Relaxed structures: Ca8As5P

One point defect at a time was put into Ca8As5P: Ca vacancy (site 1 of 2); Ca vacancy (site 2 of 2); As interstitial. The perfect cell has 28 atoms. Its lattice was held, and the atoms relaxed.

Ca8As5P (I-4), relaxed in r2SCAN:
{"group": "I-4", "cell": {"a": 8.877, "c": 8.909}, "sites": [["As", "2a", 0, 0, 0], ["As", "8g", 0.1242, 0.7493, 0.374], ["Ca", "8g", 0.0687, 0.8156, 0.6956], ["Ca", "8g", 0.0707, 0.6779, 0.0525], ["P", "2d", 0, 0.5, 0.75]]}

Ca8As5P (I-4), relaxed in PBEsol:
{"group": "I-4", "cell": {"a": 8.781, "c": 8.812}, "sites": [["As", "2a", 0, 0, 0], ["As", "8g", 0.124, 0.7493, 0.3737], ["Ca", "8g", 0.0693, 0.8159, 0.6959], ["Ca", "8g", 0.0709, 0.6774, 0.0516], ["P", "2d", 0, 0.5, 0.75]]}

A neutral Ca vacancy (site 1 of 2) in Ca8As5P (I-4), 28-atom cell, relaxed in r2SCAN:
27
Lattice="-8.8766 0 0 0 -8.8766 0 0 0 8.9088" pbc="T T T"
As -8.872 -0.239 0.334
Ca -8.209 -3.031 0.474
As -7.152 -5.736 1.152
As -2.08 -3.541 1.311
Ca -3.718 -6.113 1.78
Ca -4.975 -2.753 1.944
As -0.68 -5.598 1.968
P -4.267 -8.846 2.373
Ca -7.03 -8.38 2.828
Ca -1.53 -0.668 2.84
As -7.73 -2.208 3.443
Ca -7.291 -5.029 4.105
Ca -1.534 -3.679 4.2
As -4.369 -4.558 4.448
Ca -3.974 -7.381 5.171
Ca -5.125 -1.754 5.153
As -2.351 -1.063 5.638
As -6.959 -7.648 5.692
Ca -8.439 -1.303 6.288
P -8.835 -4.187 6.568
Ca -6.09 -5.031 7.214
Ca -2.817 -3.844 7.287
As -3.626 -6.628 7.912
Ca -0.495 -6.626 7.879
As -5.421 -2.298 8.021
Ca -6.097 -8.351 8.457
Ca -2.865 -0.537 8.5

A neutral Ca vacancy (site 1 of 2) in Ca8As5P (I-4), 28-atom cell, relaxed in PBEsol:
27
Lattice="-8.7806 0 0 0 -8.7806 0 0 0 8.8124" pbc="T T T"
As -8.756 -0.216 0.39
Ca -8.129 -3.01 0.465
As -7.033 -5.674 1.114
As -2.081 -3.464 1.29
Ca -3.71 -6.04 1.766
As -0.682 -5.562 1.879
Ca -4.939 -2.733 1.914
P -4.228 -8.758 2.365
Ca -6.958 -8.285 2.802
Ca -1.518 -0.629 2.859
As -7.671 -2.194 3.401
Ca -7.217 -4.988 4.044
Ca -1.524 -3.657 4.138
As -4.33 -4.503 4.406
Ca -3.923 -7.303 5.113
Ca -5.07 -1.716 5.082
As -6.888 -7.564 5.639
As -2.321 -1.059 5.622
Ca -8.33 -1.301 6.239
P -8.73 -4.142 6.481
Ca -6.015 -4.972 7.121
Ca -2.78 -3.795 7.204
Ca -0.474 -6.582 7.726
As -3.576 -6.559 7.825
As -5.385 -2.262 7.922
Ca -6.011 -8.249 8.381
Ca -2.822 -0.549 8.459

A neutral Ca vacancy (site 2 of 2) in Ca8As5P (I-4), 28-atom cell, relaxed in r2SCAN:
27
Lattice="-8.8766 0 0 0 -8.8766 0 0 0 8.9088" pbc="T T T"
Ca -0.499 -6.177 0.63
Ca -8.496 -2.902 0.563
As -6.592 -5.361 1.25
As -2.423 -3.428 1.275
Ca -3.789 -6.147 1.5
P -4.478 -8.87 1.871
Ca -5.164 -2.658 2.207
Ca -1.706 -0.687 2.626
Ca -7.2 -8.295 2.757
As -8.096 -2.168 3.339
As -1.307 -6.781 3.428
Ca -1.538 -3.937 4.013
Ca -7.354 -4.96 4.061
Ca -3.945 -7.729 4.814
As -4.43 -3.649 4.99
As -6.649 -7.431 5.53
As -3.026 -1.646 5.533
Ca -7.853 -1.512 6.072
Ca -0.525 -7.005 6.246
P -8.71 -4.245 6.779
As -5.006 -2.206 6.938
Ca -6.025 -5.094 7.309
Ca -2.587 -4.04 7.379
As -3.233 -6.826 7.6
Ca -5.954 -8.177 8.354
Ca -2.742 -0.679 8.485
As -8.756 -0.087 8.713

A neutral Ca vacancy (site 2 of 2) in Ca8As5P (I-4), 28-atom cell, relaxed in PBEsol:
27
Lattice="-8.7806 0 0 0 -8.7806 0 0 0 8.8124" pbc="T T T"
Ca -8.387 -2.873 0.539
Ca -0.5 -6.097 0.613
As -6.521 -5.309 1.239
As -2.389 -3.39 1.265
Ca -3.744 -6.07 1.499
P -4.422 -8.764 1.861
Ca -5.106 -2.626 2.18
Ca -1.691 -0.682 2.602
Ca -7.133 -8.193 2.717
As -8.002 -2.151 3.29
As -1.277 -6.708 3.387
Ca -7.267 -4.906 4.025
Ca -1.524 -3.893 3.985
Ca -3.906 -7.641 4.755
As -4.398 -3.639 4.931
As -6.587 -7.363 5.482
As -2.966 -1.619 5.456
Ca -7.781 -1.497 6.003
Ca -0.535 -6.944 6.18
P -8.614 -4.207 6.703
As -4.963 -2.159 6.88
Ca -5.947 -5.036 7.23
Ca -2.566 -3.987 7.293
As -3.205 -6.754 7.521
Ca -5.885 -8.101 8.266
Ca -2.716 -0.683 8.388
As -8.665 -0.081 8.63

A neutral As interstitial in Ca8As5P (I-4), 28-atom cell, relaxed in r2SCAN:
{"group": "P-4", "cell": {"a": 8.877, "c": 8.909}, "sites": [["As", "1a", 0, 0, 0], ["As", "1b", 0, 0, 0.5], ["As", "1d", 0.5, 0.5, 0.5], ["As", "4h", 0.1276, 0.7575, 0.3885], ["As", "4h", 0.2462, 0.3901, 0.1343], ["Ca", "4h", 0.0667, 0.6767, 0.0694], ["Ca", "4h", 0.0805, 0.7973, 0.7319], ["Ca", "4h", 0.1792, 0.4273, 0.4561], ["Ca", "4h", 0.3156, 0.4395, 0.8134], ["P", "2g", 0, 0.5, 0.7628]]}

A neutral As interstitial in Ca8As5P (I-4), 28-atom cell, relaxed in PBEsol:
{"group": "P-4", "cell": {"a": 8.781, "c": 8.812}, "sites": [["As", "1a", 0, 0, 0], ["As", "1b", 0, 0, 0.5], ["As", "1d", 0.5, 0.5, 0.5], ["As", "4h", 0.129, 0.7553, 0.3875], ["As", "4h", 0.247, 0.3897, 0.134], ["Ca", "4h", 0.0673, 0.6766, 0.0686], ["Ca", "4h", 0.0802, 0.7979, 0.7314], ["Ca", "4h", 0.1779, 0.4267, 0.4563], ["Ca", "4h", 0.3157, 0.4381, 0.8125], ["P", "2g", 0, 0.5, 0.7641]]}
